V3C2 (Pnma)

V3C2 was derived from Cr3C2 (Pnma) by replacing Cr by V.

How was it computed?
We optimised the atoms and lattice with plane-wave PBE, keeping the symmetry. We then ran r2SCAN on the result. For comparison we relaxed it with the machine-learned potential MACE-MPA-0.

Computing times, on virtual CPUs of a shared Intel Xeon (Granite Rapids) server
Method | k-points | One run
PBE | 5×11×3 | 2 min on 1 CPU
r2SCAN | 5×11×3 | 1.8 min on 1 CPU
MACE-MPA-0 | n/a | under 1 s on 1 CPU
One run is the wall time to compute the 20-atom cell from scratch, at fixed geometry with those k-points, plus any analysis of its bands, orbitals and charges, which differs between methods.

The density of states is a broadened average over interpolated bands, and can be 20% or more from the value at the Fermi level itself. The formation energy's elemental references include diamond-cubic C.

Where are the atoms?
data_V3C2
_symmetry_space_group_name_H-M 'Pnma'
_symmetry_Int_Tables_number 62
_cell_length_a 5.568
_cell_length_b 2.972
_cell_length_c 11.629
_cell_angle_alpha 90
_cell_angle_beta 90
_cell_angle_gamma 90
loop_
_atom_site_label
_atom_site_fract_x
_atom_site_fract_y
_atom_site_fract_z
C1 0.3722 0.25 0.2929
C2 0.2451 0.25 0.5444
V1 0.4925 0.25 0.1064
V2 0.1658 0.75 0.2206
V3 0.1349 0.25 0.9366

What is known of its stability?
At 0 K, MACE-MPA-0 finds no imaginary vibration in a supercell of 40 atoms.

What does the calculation predict?
Property | Method and value
Formation energy (eV/atom) | PBE gives −0.512, MACE-MPA-0 gives −0.458
Volume per atom (Å³) | PBE gives 9.62, MACE-MPA-0 gives 9.75
Bulk modulus (GPa) | MACE-MPA-0 gives 320
Density of states within 0.4 eV of E_F (states/eV per atom) | PBE gives 0.61, r2SCAN gives 0.56

It has no band gap in PBE, and the states at the Fermi level are mainly V d.